Relaxed structures: LiRh2As

In LiRh2As, one Rh atom in 16 was replaced by Co, Ag or Pt. All runs used one cell of 32 atoms, in which the atoms and the lattice relaxed.

LiRh2As (Fm-3m), relaxed in PBEsol (VASP):
{"group": "Fm-3m", "cell": {"a": 5.851}, "sites": [["As", "4b", 0, 0, 0.5], ["Li", "4a", 0, 0, 0], ["Rh", "8c", 0.25, 0.25, 0.25]]}

Co substituting for Rh in LiRh2As (Fm-3m), 1 in 16, spin-polarized, relaxed in PBEsol (VASP):
{"group": "F-43m", "cell": {"a": 11.667}, "sites": [["As", "16e", 0.1215, 0.1215, 0.8785], ["As", "16e", 0.125, 0.125, 0.375], ["Co", "4a", 0, 0, 0], ["Li", "16e", 0.1234, 0.1234, 0.1234], ["Li", "16e", 0.1257, 0.1257, 0.6257], ["Rh", "4b", 0, 0, 0.5], ["Rh", "4c", 0.25, 0.25, 0.25], ["Rh", "4d", 0.25, 0.25, 0.75], ["Rh", "24f", 0, 0, 0.2505], ["Rh", "24g", 0.0001, 0.25, 0.25]]}

Ag substituting for Rh in LiRh2As (Fm-3m), 1 in 16, relaxed in PBEsol (VASP):
{"group": "F-43m", "cell": {"a": 11.76}, "sites": [["Ag", "4a", 0, 0, 0], ["As", "16e", 0.1241, 0.1241, 0.3759], ["As", "16e", 0.1279, 0.1279, 0.8721], ["Li", "16e", 0.1249, 0.1249, 0.6249], ["Li", "16e", 0.1251, 0.1251, 0.1251], ["Rh", "4b", 0, 0, 0.5], ["Rh", "4c", 0.25, 0.25, 0.25], ["Rh", "4d", 0.25, 0.25, 0.75], ["Rh", "24f", 0, 0, 0.2523], ["Rh", "24g", 0.0006, 0.25, 0.25]]}

Pt substituting for Rh in LiRh2As (Fm-3m), 1 in 16, relaxed in PBEsol (VASP):
{"group": "F-43m", "cell": {"a": 11.733}, "sites": [["As", "16e", 0.1248, 0.1248, 0.3752], ["As", "16e", 0.1274, 0.1274, 0.8726], ["Li", "16e", 0.1245, 0.1245, 0.6245], ["Li", "16e", 0.1255, 0.1255, 0.1255], ["Pt", "4a", 0, 0, 0], ["Rh", "4b", 0, 0, 0.5], ["Rh", "4c", 0.25, 0.25, 0.25], ["Rh", "4d", 0.25, 0.25, 0.75], ["Rh", "24f", 0, 0, 0.2493], ["Rh", "24g", 0.0001, 0.25, 0.25]]}
